Relaxed structures: Li14P2N6O3

Biaxial strain was applied to Li14P2N6O3 in the (0001) plane. Positive strain is tensile. Indices refer to the conventional cell of the ordered crystal (P-3). The atoms and the rest of the lattice relaxed, so that the only stress is the imposed one.

Li14P2N6O3 (P-3), -2.4% biaxial strain in the (0001) plane, relaxed in r2SCAN (VASP):
{"group": "P-3", "cell": {"a": 5.49, "c": 8.063}, "sites": [["Li", "2c", 0, 0, 0.252], ["Li", "6g", 0.05, 0.3564, 0.59], ["Li", "6g", 0.0796, 0.7035, 0.9096], ["N", "6g", 0.0636, 0.6911, 0.1755], ["O", "1b", 0, 0, 0.5], ["O", "2d", "1/3", "2/3", 0.4449], ["P", "2d", "1/3", "2/3", 0.2275]]}

Li14P2N6O3 (P-3), -2.4% biaxial strain in the (0001) plane, relaxed in PBEsol (VASP):
{"group": "P-3", "cell": {"a": 5.505, "c": 8.068}, "sites": [["Li", "2c", 0, 0, 0.2501], ["Li", "6g", 0.0519, 0.3564, 0.591], ["Li", "6g", 0.0805, 0.7037, 0.9102], ["N", "6g", 0.0631, 0.6916, 0.1747], ["O", "1b", 0, 0, 0.5], ["O", "2d", "1/3", "2/3", 0.4445], ["P", "2d", "1/3", "2/3", 0.2277]]}

Li14P2N6O3 (P-3), -1.2% biaxial strain in the (0001) plane, relaxed in r2SCAN (VASP):
{"group": "P-3", "cell": {"a": 5.558, "c": 7.999}, "sites": [["Li", "2c", 0, 0, 0.2521], ["Li", "6g", 0.0476, 0.3554, 0.5884], ["Li", "6g", 0.081, 0.7043, 0.9089], ["N", "6g", 0.0667, 0.6925, 0.1754], ["O", "1b", 0, 0, 0.5], ["O", "2d", "1/3", "2/3", 0.4466], ["P", "2d", "1/3", "2/3", 0.2273]]}

Li14P2N6O3 (P-3), -1.2% biaxial strain in the (0001) plane, relaxed in PBEsol (VASP):
{"group": "P-3", "cell": {"a": 5.573, "c": 8.015}, "sites": [["Li", "2c", 0, 0, 0.2494], ["Li", "6g", 0.0499, 0.3552, 0.5903], ["Li", "6g", 0.0814, 0.7038, 0.9095], ["N", "6g", 0.0663, 0.693, 0.1745], ["O", "1b", 0, 0, 0.5], ["O", "2d", "1/3", "2/3", 0.4458], ["P", "2d", "1/3", "2/3", 0.2275]]}

Li14P2N6O3 (P-3), +1.2% biaxial strain in the (0001) plane, relaxed in r2SCAN (VASP):
{"group": "P-3", "cell": {"a": 5.693, "c": 7.896}, "sites": [["Li", "2c", 0, 0, 0.2471], ["Li", "6g", 0.0436, 0.3519, 0.5879], ["Li", "6g", 0.0813, 0.7021, 0.9088], ["N", "6g", 0.073, 0.6949, 0.1744], ["O", "1b", 0, 0, 0.5], ["O", "2d", "1/3", "2/3", 0.4487], ["P", "2d", "1/3", "2/3", 0.2272]]}

Li14P2N6O3 (P-3), +1.2% biaxial strain in the (0001) plane, relaxed in PBEsol (VASP):
{"group": "P-3", "cell": {"a": 5.708, "c": 7.91}, "sites": [["Li", "2c", 0, 0, 0.248], ["Li", "6g", 0.046, 0.3527, 0.589], ["Li", "6g", 0.0822, 0.7032, 0.9086], ["N", "6g", 0.0728, 0.6958, 0.1741], ["O", "1b", 0, 0, 0.5], ["O", "2d", "1/3", "2/3", 0.4487], ["P", "2d", "1/3", "2/3", 0.2275]]}

Li14P2N6O3 (P-3), +2.4% biaxial strain in the (0001) plane, relaxed in r2SCAN (VASP):
{"group": "P-3", "cell": {"a": 5.76, "c": 7.846}, "sites": [["Li", "2c", 0, 0, 0.2476], ["Li", "6g", 0.0408, 0.3513, 0.5874], ["Li", "6g", 0.0825, 0.7036, 0.9079], ["N", "6g", 0.0763, 0.6963, 0.1742], ["O", "1b", 0, 0, 0.5], ["O", "2d", "1/3", "2/3", 0.45], ["P", "2d", "1/3", "2/3", 0.2268]]}

Li14P2N6O3 (P-3), +2.4% biaxial strain in the (0001) plane, relaxed in PBEsol (VASP):
{"group": "P-3", "cell": {"a": 5.776, "c": 7.859}, "sites": [["Li", "2c", 0, 0, 0.2475], ["Li", "6g", 0.0444, 0.3517, 0.5883], ["Li", "6g", 0.0819, 0.7024, 0.9081], ["N", "6g", 0.0761, 0.6971, 0.1741], ["O", "1b", 0, 0, 0.5], ["O", "2d", "1/3", "2/3", 0.4502], ["P", "2d", "1/3", "2/3", 0.2277]]}

Li14P2N6O3 (P-3), +2.4% biaxial strain in the (0001) plane, other dimensions held, relaxed in r2SCAN (VASP):
{"group": "P-3", "cell": {"a": 5.76, "c": 7.951}, "sites": [["Li", "2c", 0, 0, 0.2468], ["Li", "6g", 0.0379, 0.3483, 0.588], ["Li", "6g", 0.0805, 0.7015, 0.9088], ["N", "6g", 0.0761, 0.6963, 0.1743], ["O", "1b", 0, 0, 0.5], ["O", "2d", "1/3", "2/3", 0.4472], ["P", "2d", "1/3", "2/3", 0.2265]]}

Li14P2N6O3 (P-3), +2.4% biaxial strain in the (0001) plane, other dimensions held, relaxed in PBEsol (VASP):
{"group": "P-3", "cell": {"a": 5.776, "c": 7.962}, "sites": [["Li", "2c", 0, 0, 0.2481], ["Li", "6g", 0.0421, 0.3508, 0.5891], ["Li", "6g", 0.0816, 0.7027, 0.9084], ["N", "6g", 0.0757, 0.6969, 0.1742], ["O", "1b", 0, 0, 0.5], ["O", "2d", "1/3", "2/3", 0.4476], ["P", "2d", "1/3", "2/3", 0.2272]]}
